Relaxed structures: MnAgAl2

In MnAgAl2, one Mn atom in 8 was replaced by Fe, Cu or Re. All runs used one cell of 32 atoms, in which the atoms and the lattice relaxed.

MnAgAl2 (P4/mmm), spin-polarized, relaxed in r2SCAN:
{"group": "P4/mmm", "cell": {"a": 2.826, "c": 7.49}, "sites": [["Ag", "1b", 0, 0, 0.5], ["Al", "2h", 0.5, 0.5, 0.2296], ["Mn", "1a", 0, 0, 0]]}

MnAgAl2 (P4/mmm), spin-polarized, relaxed in HSE06:
{"group": "P4/mmm", "cell": {"a": 2.872, "c": 7.587}, "sites": [["Ag", "1b", 0, 0, 0.5], ["Al", "2h", 0.5, 0.5, 0.2358], ["Mn", "1a", 0, 0, 0]]}

Fe substituting for Mn in MnAgAl2 (P4/mmm), 1 in 8, spin-polarized, relaxed in r2SCAN:
{"group": "I4/mmm", "cell": {"a": 7.957, "c": 15.028}, "sites": [["Ag", "4d", 0, 0.5, 0.25], ["Ag", "4e", 0, 0, 0.2542], ["Ag", "8f", 0.25, 0.25, 0.25], ["Al", "16n", 0, 0.248, 0.1151], ["Al", "16n", 0, 0.2511, 0.3867], ["Fe", "2a", 0, 0, 0], ["Mn", "2b", 0, 0, 0.5], ["Mn", "4c", 0, 0.5, 0], ["Mn", "8h", 0.2467, 0.2467, 0]]}

Fe substituting for Mn in MnAgAl2 (P4/mmm), 1 in 8, spin-polarized, relaxed in PBEsol (doubtful: it relaxed to a cell whose proportions differ from the given one's by over 8%):
{"group": "I4/mmm", "cell": {"a": 8.035, "c": 13.958}, "sites": [["Ag", "4d", 0, 0.5, 0.25], ["Ag", "4e", 0, 0, 0.2471], ["Ag", "8f", 0.25, 0.25, 0.25], ["Al", "16n", 0, 0.2472, 0.1035], ["Al", "16n", 0, 0.2511, 0.3896], ["Fe", "2a", 0, 0, 0], ["Mn", "2b", 0, 0, 0.5], ["Mn", "4c", 0, 0.5, 0], ["Mn", "8h", 0.2437, 0.2437, 0.5]]}

Fe substituting for Mn in MnAgAl2 (P4/mmm), 1 in 8, spin-polarized, relaxed in HSE06:
{"group": "I4/mmm", "cell": {"a": 8.077, "c": 15.27}, "sites": [["Ag", "4d", 0, 0.5, 0.25], ["Ag", "4e", 0, 0, 0.2552], ["Ag", "8f", 0.25, 0.25, 0.25], ["Al", "16n", 0, 0.2473, 0.1186], ["Al", "16n", 0, 0.2514, 0.3834], ["Fe", "2a", 0, 0, 0], ["Mn", "2b", 0, 0, 0.5], ["Mn", "4c", 0, 0.5, 0], ["Mn", "8h", 0.2456, 0.2456, 0]]}

Cu substituting for Mn in MnAgAl2 (P4/mmm), 1 in 8, spin-polarized, relaxed in r2SCAN:
{"group": "I4/mmm", "cell": {"a": 7.997, "c": 14.915}, "sites": [["Ag", "4d", 0, 0.5, 0.25], ["Ag", "4e", 0, 0, 0.2533], ["Ag", "8f", 0.25, 0.25, 0.25], ["Al", "16n", 0, 0.2487, 0.1142], ["Al", "16n", 0, 0.2511, 0.3857], ["Cu", "2a", 0, 0, 0], ["Mn", "2b", 0, 0, 0.5], ["Mn", "4c", 0, 0.5, 0], ["Mn", "8h", 0.2497, 0.2497, 0]]}

Cu substituting for Mn in MnAgAl2 (P4/mmm), 1 in 8, spin-polarized, relaxed in PBEsol:
{"group": "I4/mmm", "cell": {"a": 7.982, "c": 14.301}, "sites": [["Ag", "4d", 0, 0.5, 0.25], ["Ag", "4e", 0, 0, 0.2531], ["Ag", "8f", 0.25, 0.25, 0.25], ["Al", "16n", 0, 0.2509, 0.1094], ["Al", "16n", 0, 0.251, 0.3911], ["Cu", "2a", 0, 0, 0], ["Mn", "2b", 0, 0, 0.5], ["Mn", "4c", 0, 0.5, 0], ["Mn", "8h", 0.2493, 0.2493, 0.5]]}

Cu substituting for Mn in MnAgAl2 (P4/mmm), 1 in 8, spin-polarized, relaxed in HSE06:
{"group": "I4/mmm", "cell": {"a": 8.105, "c": 15.154}, "sites": [["Ag", "4d", 0, 0.5, 0.25], ["Ag", "4e", 0, 0, 0.253], ["Ag", "8f", 0.25, 0.25, 0.25], ["Al", "16n", 0, 0.2479, 0.1172], ["Al", "16n", 0, 0.2512, 0.3826], ["Cu", "2a", 0, 0, 0], ["Mn", "2b", 0, 0, 0.5], ["Mn", "4c", 0, 0.5, 0], ["Mn", "8h", 0.249, 0.249, 0]]}

Re substituting for Mn in MnAgAl2 (P4/mmm), 1 in 8, spin-polarized, relaxed in r2SCAN:
{"group": "I4/mmm", "cell": {"a": 7.971, "c": 15.086}, "sites": [["Ag", "4d", 0, 0.5, 0.25], ["Ag", "4e", 0, 0, 0.2529], ["Ag", "8f", 0.25, 0.25, 0.25], ["Al", "16n", 0, 0.2501, 0.3858], ["Al", "16n", 0, 0.2502, 0.1146], ["Mn", "2b", 0, 0, 0.5], ["Mn", "4c", 0, 0.5, 0], ["Mn", "8h", 0.248, 0.248, 0.5], ["Re", "2a", 0, 0, 0]]}

Re substituting for Mn in MnAgAl2 (P4/mmm), 1 in 8, spin-polarized, relaxed in PBEsol (doubtful: it relaxed to a cell whose proportions differ from the given one's by over 8%):
{"group": "I4/mmm", "cell": {"a": 8.118, "c": 13.868}, "sites": [["Ag", "4d", 0, 0.5, 0.25], ["Ag", "4e", 0, 0, 0.2423], ["Ag", "8f", 0.25, 0.25, 0.25], ["Al", "16n", 0, 0.2489, 0.3897], ["Al", "16n", 0, 0.2559, 0.1067], ["Mn", "2b", 0, 0, 0.5], ["Mn", "4c", 0, 0.5, 0], ["Mn", "8h", 0.2434, 0.2434, 0.5], ["Re", "2a", 0, 0, 0]]}

Re substituting for Mn in MnAgAl2 (P4/mmm), 1 in 8, spin-polarized, relaxed in HSE06:
{"group": "I4/mmm", "cell": {"a": 8.122, "c": 15.152}, "sites": [["Ag", "4d", 0, 0.5, 0.25], ["Ag", "4e", 0, 0, 0.2538], ["Ag", "8f", 0.25, 0.25, 0.25], ["Al", "16n", 0, 0.2463, 0.1166], ["Al", "16n", 0, 0.2511, 0.3826], ["Mn", "2b", 0, 0, 0.5], ["Mn", "4c", 0, 0.5, 0], ["Mn", "8h", 0.2495, 0.2495, 0], ["Re", "2a", 0, 0, 0]]}
